Relaxed structures: WMoB4

In WMoB4, every W atom was replaced by V, Cr or Ta. Each began in the structure of WMoB4, and the atoms and the lattice relaxed within its symmetry.

CrMoB4 (P-6m2), held on the lattice of WMoB4, relaxed in PBE (VASP):
{"group": "P-6m2", "cell": {"a": 3.021, "c": 14.013}, "sites": [["B", "1b", 0, 0, 0.5], ["B", "1c", "1/3", "2/3", 0], ["B", "1e", "2/3", "1/3", 0], ["B", "1f", "2/3", "1/3", 0.5], ["B", "2g", 0, 0, 0.2837], ["B", "2h", "1/3", "2/3", 0.2397], ["Cr", "2h", "1/3", "2/3", 0.3938], ["Mo", "2g", 0, 0, 0.121]]}
